Relaxed structures: Hg2BiCl

In Hg2BiCl, every Cl atom was replaced by Br or I. Each began in the structure of Hg2BiCl, and the atoms and the lattice relaxed within its symmetry.

Hg2BiBr (R3m), unstable to distortion according to a learned potential, relaxed in PBE (VASP):
{"group": "R3m", "cell": {"a": 4.992, "c": 22.32}, "sites": [["Bi", "3a", 0, 0, 0.6389], ["Br", "3a", 0, 0, 0.1214], ["Hg", "3a", 0, 0, 0.5121], ["Hg", "3a", 0, 0, 0.9776]]}

Hg2BiBr (R3m), held on the lattice of Hg2BiCl, relaxed in PBE (VASP):
{"group": "R3m", "cell": {"a": 4.977, "c": 21.459}, "sites": [["Bi", "3a", 0, 0, 0.6423], ["Br", "3a", 0, 0, 0.1219], ["Hg", "3a", 0, 0, 0.511], ["Hg", "3a", 0, 0, 0.9748]]}
